Tetragonal ZnTaNi2 from first principles

This crystal was modelled from MgTaNi2 (P4/mmm) by replacing Mg by Zn.

Structure relaxed by r2SCAN in our DFT code. Also run on that structure: RPA@r2SCAN (VASP). Relaxed separately: the hybrid HSE06 (our DFT code) and PBEsol (our DFT code).

Computing times, on virtual CPUs of a shared AMD EPYC server
Method | k-points | One run
r2SCAN (our DFT code) | 13×13×7 | 46 s on 1 CPU
r2SCAN (VASP) | 13×13×7 | not given
PBEsol (our DFT code) | 13×13×7 | 21 s on 1 CPU
MS2 (VASP) | 13×13×7 | not given
mBEEF (VASP) | 13×13×7 | not given
HSE06 (our DFT code) | 11×11×6 | 47 s on 4 CPUs
HSEsol (our DFT code) | 11×11×6 | 44 s on 4 CPUs
RPA@r2SCAN (VASP) | n/a | not given
One run is the wall time to compute the 4-atom cell from scratch, at fixed geometry with those k-points, plus any analysis of its bands, orbitals and charges, which differs between methods. The RPA's time for a cell covers about twenty starts of its program, on the primitive cell and several k-meshes, which count as one run.

The properties listed below are for a state with no moment on Ni. The RPA's numerical error is about 5 meV per atom in a crystal with a clear gap and 15 in one without, or at times three times that, so it doesn't resolve smaller differences. Its formation energies count from magnetic elements whose own energies can be 0.1 to 0.2 eV per atom off. HSE06 tends to make a metal's bands too wide and its moments too large, so a GGA is often nearer to measurement. The density of states is a broadened average over interpolated bands, and can be 20% or more from the value at the Fermi level itself.

The crystal is tetragonal (P4/mmm). Its primitive cell in extended XYZ format, in Å:
4
Lattice="2.7643 0 0 0 2.7643 0 0 0 6.7081" pbc="T T T"
Zn 0 0 0
Ni 1.382 1.382 1.539
Ni 1.382 1.382 5.169
Ta 0 0 3.354

At 0 K, PBEsol finds no imaginary vibration at the zone centre.

Property | Method and value
Formation energy (eV/atom) | r2SCAN gives −0.221, HSE06 gives −0.191, PBEsol gives −0.252, RPA@r2SCAN gives −0.229
Volume per atom (Å³) | r2SCAN gives 12.81, HSE06 gives 12.92, PBEsol gives 12.68
Bulk modulus (GPa) | PBEsol gives 194
Density of states at E_F (states/eV per atom) | r2SCAN gives 0.57, HSE06 gives 0.43, PBEsol gives 0.59
Shear modulus (GPa) | PBEsol gives 71
Debye temperature from elasticity (K) | PBEsol gives 350

It has no band gap in r2SCAN, and the states at the Fermi level are mainly Ni d and Ta d. It has none in HSE06 or HSEsol either. The machine-learned potential SevenNet-l3i5 disagrees on the shear modulus, giving 42 GPa.